Relaxed structures: ZrTi4N5

One point defect at a time was put into ZrTi4N5: Zr-on-Ti antisite (site 1 of 2); Ti vacancy (site 2 of 2). The perfect cell has 30 atoms. Its lattice was held, and the atoms relaxed.

A neutral Zr-on-Ti antisite (site 1 of 2) in ZrTi4N5 (C2/m), 30-atom cell, relaxed in r2SCAN (VASP):
30
Lattice="-5.0645 -4.5812 -0.002 -5.0645 4.5812 -0.002 3.6806 0 -6.5204" pbc="T T T"
N -1.417 -1.562 -6.504
N 3.672 0 -6.519
N -1.417 1.562 -6.504
Ti -2.722 -3.048 -5.916
Ti -2.792 0 -5.906
Ti -2.722 3.048 -5.916
N -4.158 -1.534 -5.273
N -4.158 1.534 -5.273
N 0.933 0 -5.21
Ti -0.495 -1.543 -4.591
Ti -5.545 0 -4.613
Ti -0.495 1.543 -4.591
N -1.761 0 -3.953
N -1.766 -3.061 -3.948
N -1.766 3.061 -3.948
Zr -3.218 -1.533 -3.286
Zr -8.283 0 -3.253
Zr -3.218 1.533 -3.286
N -4.676 -3.05 -2.576
N -4.706 0 -2.634
N -4.676 3.05 -2.576
Ti -5.98 -1.549 -1.914
Ti -0.878 0 -1.924
Ti -5.98 1.549 -1.914
N -2.264 -1.567 -1.272
N -7.35 0 -1.251
N -2.264 1.567 -1.272
Ti -3.702 -3.094 -0.601
Zr -3.694 0 -0.622
Ti -3.702 3.094 -0.601

A neutral Zr-on-Ti antisite (site 1 of 2) in ZrTi4N5 (C2/m), 30-atom cell, relaxed in PBEsol (VASP):
30
Lattice="-5.0236 -4.5457 -0.0015 -5.0236 4.5457 -0.0015 3.6517 0 -6.469" pbc="T T T"
N -1.409 -1.555 -6.451
N -1.409 1.555 -6.451
Ti -2.707 -3.027 -5.86
Ti -2.765 0 -5.854
Ti -2.707 3.027 -5.86
N -4.124 -1.52 -5.235
N 0.927 0 -5.169
N -4.124 1.52 -5.235
Ti -0.48 -1.529 -4.554
Ti -5.493 0 -4.579
Ti -0.48 1.529 -4.554
N -1.745 -3.037 -3.919
N -1.741 0 -3.923
N -1.745 3.037 -3.919
Zr -3.192 -1.521 -3.258
Zr -3.192 1.521 -3.258
Zr -8.214 0 -3.222
N -4.644 -3.027 -2.553
N -4.674 0 -2.617
N -4.644 3.027 -2.553
Ti -5.936 -1.532 -1.902
Ti -0.88 0 -1.908
Ti -5.936 1.532 -1.902
N -2.243 -1.558 -1.257
N -2.243 1.558 -1.257
N -7.291 0 -1.233
Ti -3.672 -3.064 -0.603
Zr -3.667 0 -0.623
Ti -3.672 3.064 -0.603
N -0.008 0 -0.001

A neutral Ti vacancy (site 2 of 2) in ZrTi4N5 (C2/m), 30-atom cell, relaxed in r2SCAN (VASP):
29
Lattice="-5.0645 -4.5812 -0.002 -5.0645 4.5812 -0.002 3.6806 0 -6.5204" pbc="T T T"
Ti -2.663 -3.115 -5.916
Ti -2.793 0 -5.871
Ti -2.663 3.115 -5.916
N -4.098 -1.6 -5.313
N 0.927 0 -5.252
N -4.098 1.6 -5.313
Ti -0.521 -1.602 -4.613
Ti -0.521 1.602 -4.613
N -1.785 0 -3.962
N -1.816 -2.982 -3.914
N -1.816 2.982 -3.914
Zr -3.329 -1.482 -3.285
Zr -8.21 0 -3.326
Zr -3.329 1.482 -3.285
N -4.679 -3.067 -2.581
N -4.679 3.067 -2.581
N -4.679 0 -2.44
Ti -0.915 0 -2.029
Ti -5.965 -1.509 -1.913
Ti -5.965 1.509 -1.913
N -2.295 -1.508 -1.261
N -7.368 0 -1.25
N -2.295 1.508 -1.261
Ti -3.639 0 -0.553
Ti -3.693 -3.11 -0.539
Ti -3.693 3.11 -0.539
N -0.006 0 -0.095
N -5.055 -1.528 -0.006
N -5.055 1.528 -0.006

A neutral Ti vacancy (site 2 of 2) in ZrTi4N5 (C2/m), 30-atom cell, relaxed in PBEsol (VASP):
29
Lattice="-5.0236 -4.5457 -0.0015 -5.0236 4.5457 -0.0015 3.6517 0 -6.469" pbc="T T T"
Ti -2.646 -3.086 -5.866
Ti -2.646 3.086 -5.866
Ti -2.77 0 -5.823
N -4.07 -1.58 -5.269
N -4.07 1.58 -5.269
N 0.921 0 -5.215
Ti -0.503 -1.581 -4.574
Ti -0.503 1.581 -4.574
N -1.789 -2.966 -3.889
N -1.765 0 -3.936
N -1.789 2.966 -3.889
Zr -3.291 -1.474 -3.254
Zr -8.151 0 -3.289
Zr -3.291 1.474 -3.254
N -4.646 -3.042 -2.559
N -4.646 3.042 -2.559
N -4.65 0 -2.431
Ti -0.916 0 -1.997
Ti -5.925 -1.501 -1.902
Ti -5.925 1.501 -1.902
N -2.278 -1.5 -1.245
N -7.306 0 -1.235
N -2.278 1.5 -1.245
Ti -3.662 -3.077 -0.551
Ti -3.624 0 -0.555
Ti -3.662 3.077 -0.551
N 0.001 0 -0.079
N -5.017 -1.519 -0.003
N -5.017 1.519 -0.003
